Relaxed structures: BaYAgSSe2

In BaYAgSSe2, one Se atom in 12 was replaced by P, Sb or Bi. All runs used one cell of 36 atoms, in which the atoms and the lattice relaxed.

P substituting for Se in BaYAgSSe2 (Cmcm), 1 in 12, relaxed in r2SCAN:
36
Lattice="6.3475 7.0089 -0.0134 -6.3475 7.0089 -0.0134 0 -0.02 10.5103" pbc="T T T"
Y -6.299 6.963 -0.008
Y -2.165 6.963 -0.008
Y 2.116 7.001 -0.005
P -4.232 5.101 0.465
Se 0.005 5.06 0.51
Se 4.227 5.06 0.51
Ag -4.232 6.459 2.482
S 0.027 0.996 2.64
Ba -2.122 3.375 2.599
Ba 2.116 3.366 2.637
Ag -0.013 6.62 2.606
Ag 4.245 6.62 2.606
S -2.143 8.005 2.626
S 2.116 8.016 2.617
Ba 0.006 10.383 2.586
Se -4.232 5.092 4.733
Se 0.004 5.077 4.723
Se 4.228 5.077 4.723
Y 0 0 5.249
Y -2.116 7.009 5.236
Y 2.116 7.012 5.249
Se -4.232 8.942 5.767
Se 0.005 8.948 5.768
Se 4.227 8.948 5.768
S -0.018 13.003 7.847
Ba -0.001 3.619 7.873
S -2.098 5.994 7.86
S 2.116 5.982 7.876
Ag -4.232 7.386 7.87
Ag 0.008 7.413 7.882
Ag 4.223 7.413 7.882
Ba -2.115 10.628 7.859
Ba 2.116 10.676 7.933
Se -4.232 8.933 9.975
Se -0.002 8.921 10.007
Se 4.234 8.921 10.007

P substituting for Se in BaYAgSSe2 (Cmcm), 1 in 12, relaxed in PBEsol:
36
Lattice="6.2365 6.8868 -0.0137 -6.2365 6.8868 -0.0137 0 -0.0204 10.3504" pbc="T T T"
Y -6.187 6.841 -0.008
Y -2.128 6.841 -0.008
Y 2.079 6.879 -0.006
Se 0.002 4.938 0.503
Se 4.155 4.938 0.503
P -4.158 4.98 0.469
Ag -4.158 6.372 2.46
Ba 0.011 10.208 2.544
S 0.021 0.993 2.596
Ba -2.089 3.321 2.557
Ba 2.079 3.311 2.595
Ag -0.01 6.502 2.566
Ag 4.168 6.502 2.566
S -2.1 7.88 2.583
S 2.079 7.887 2.575
Se 0.002 4.954 4.648
Se 4.155 4.954 4.648
Se -4.158 4.966 4.658
Y -0.001 -0.002 5.169
Y -2.078 6.884 5.155
Y 2.079 6.889 5.168
Se -4.158 8.816 5.677
Se 0.006 8.823 5.681
Se 4.152 8.823 5.681
S -2.062 5.877 7.741
Ag -4.158 7.26 7.748
Ba -2.077 10.437 7.738
S -0.017 12.764 7.728
Ba -0.002 3.55 7.752
S 2.079 5.863 7.755
Ag 0.01 7.281 7.761
Ag 4.148 7.281 7.761
Ba 2.079 10.486 7.816
Se -4.158 8.81 9.82
Se -0.003 8.797 9.851
Se 4.16 8.797 9.851

Sb substituting for Se in BaYAgSSe2 (Cmcm), 1 in 12, spin-polarized, relaxed in r2SCAN:
36
Lattice="6.3846 7.0414 -0.0196 -6.3846 7.0414 -0.0196 0 -0.0292 10.5508" pbc="T T T"
Y 2.128 7.047 0
Sb -4.256 4.875 0.377
Se 0.012 5.113 0.514
Se 4.244 5.113 0.514
Ag -4.256 6.529 2.48
Ba 2.128 3.377 2.628
Ag -0.012 6.642 2.633
Ag 4.268 6.642 2.633
S -2.155 8.038 2.633
S 2.128 8.046 2.639
S 0.027 0.997 2.652
Ba -2.084 3.34 2.716
Ba -0.044 10.381 2.696
Se -4.256 5.134 4.733
Se 0.006 5.102 4.752
Se 4.25 5.102 4.752
Y 0.011 -0.001 5.278
Y -2.139 7.041 5.259
Y 2.128 7.016 5.256
Se -4.256 8.97 5.797
Se -0.007 8.962 5.777
Se 4.263 8.962 5.777
Ba 2.128 10.7 7.697
Ba 0.004 3.651 7.924
S -2.097 6.035 7.878
S 2.128 6.016 7.905
Ag -4.256 7.403 7.914
Ag 0.02 7.452 7.909
Ag 4.236 7.452 7.909
Ba -2.132 10.692 7.904
S -0.031 13.076 7.859
Se -4.256 8.951 10.018
Se 0.013 8.979 10.031
Se 4.244 8.979 10.031
Y -2.077 7.047 10.517
Y 6.334 7.047 10.517

Sb substituting for Se in BaYAgSSe2 (Cmcm), 1 in 12, spin-polarized, relaxed in PBEsol (doubtful):
36
Lattice="6.2599 6.927 -0.0165 -6.2599 6.927 -0.0165 0 -0.0246 10.3879" pbc="T T T"
Y 2.087 6.934 0
Sb -4.173 4.76 0.395
Se -0.004 4.993 0.512
Se 4.177 4.993 0.512
Ag -4.173 6.459 2.46
S 0.023 0.996 2.609
Ba 2.087 3.333 2.587
Ag -0.01 6.534 2.589
Ag 4.183 6.534 2.589
S -2.109 7.923 2.593
S 2.087 7.925 2.6
Ba -2.049 3.291 2.677
Ba -0.038 10.218 2.661
Se -4.173 5.015 4.651
Se 0.006 4.99 4.678
Se 4.167 4.99 4.678
Y -6.248 6.924 5.178
Y -2.098 6.924 5.178
Y 2.087 6.906 5.181
Se -0.009 8.845 5.696
Se 4.182 8.845 5.696
Se -4.173 8.858 5.706
Ba 2.087 10.527 7.595
S -0.024 12.851 7.748
Ba 0.002 3.586 7.797
S -2.062 5.924 7.764
S 2.087 5.903 7.789
Ag -4.173 7.294 7.789
Ag 0.015 7.325 7.792
Ag 4.158 7.325 7.792
Ba -2.088 10.513 7.78
Se -4.173 8.856 9.855
Se 0.022 8.873 9.87
Se 4.151 8.873 9.87
Y -2.054 6.937 10.358
Y 6.227 6.937 10.358

Bi substituting for Se in BaYAgSSe2 (Cmcm), 1 in 12, spin-polarized, relaxed in r2SCAN:
36
Lattice="6.3886 7.0543 -0.0175 -6.3886 7.0543 -0.0175 0 -0.0261 10.5604" pbc="T T T"
Y 2.13 7.064 0.005
Bi -4.259 4.811 0.346
Se 0.011 5.131 0.519
Se 4.248 5.131 0.519
Ag -4.259 6.56 2.474
Ba 2.13 3.384 2.628
Ag -0.013 6.654 2.642
Ag 4.272 6.654 2.642
S -2.155 8.057 2.64
S 2.13 8.059 2.648
S 0.025 1.003 2.657
Ba -2.078 3.339 2.744
Ba -0.052 10.394 2.727
Se -4.259 5.154 4.729
Se 0.005 5.114 4.762
Se 4.254 5.114 4.762
Y 0.014 0.003 5.285
Y 2.13 7.022 5.263
Y -2.144 7.057 5.268
Se -4.259 8.987 5.809
Se -0.009 8.973 5.783
Se 4.269 8.973 5.783
Ba 2.13 10.717 7.64
Ba 0.004 3.665 7.939
S 2.13 6.031 7.917
S -2.099 6.051 7.89
Ag -4.259 7.419 7.931
Ag 0.021 7.467 7.92
Ag 4.238 7.467 7.92
Ba -2.134 10.719 7.922
S -0.03 13.105 7.872
Se -4.259 8.977 10.028
Se 0.011 9 10.04
Se 4.248 9 10.04
Y -2.071 7.08 10.531
Y 6.33 7.08 10.531

Bi substituting for Se in BaYAgSSe2 (Cmcm), 1 in 12, spin-polarized, relaxed in PBEsol (doubtful):
36
Lattice="6.2647 6.9405 -0.0151 -6.2647 6.9405 -0.0151 0 -0.0225 10.3982" pbc="T T T"
Y 2.088 6.951 0.005
Bi -4.176 4.699 0.362
Se -0.008 5.011 0.517
Se 4.184 5.011 0.517
Ag -4.176 6.487 2.455
S 0.022 1.001 2.615
Ba 2.088 3.341 2.585
Ag -0.01 6.546 2.598
Ag 4.187 6.546 2.598
S -2.11 7.941 2.6
S 2.088 7.938 2.61
Ba -2.04 3.289 2.709
Ba -0.048 10.23 2.694
Se -4.176 5.036 4.645
Se 0.006 5.004 4.689
Se 4.171 5.004 4.689
Y -6.249 6.94 5.186
Y -2.104 6.94 5.186
Y 2.088 6.912 5.187
Se -4.176 8.875 5.717
Se -0.013 8.855 5.702
Se 4.189 8.855 5.702
Ba 2.088 10.546 7.536
Ba 0.003 3.6 7.811
S -2.063 5.942 7.776
S 2.088 5.919 7.801
Ag -4.176 7.31 7.804
Ag 0.017 7.342 7.803
Ag 4.159 7.342 7.803
Ba -2.091 10.54 7.796
S -0.025 12.882 7.761
Se -4.176 8.88 9.865
Se 0.022 8.895 9.879
Se 4.155 8.895 9.879
Y -0.044 0.029 10.385
Y -2.044 6.969 10.37
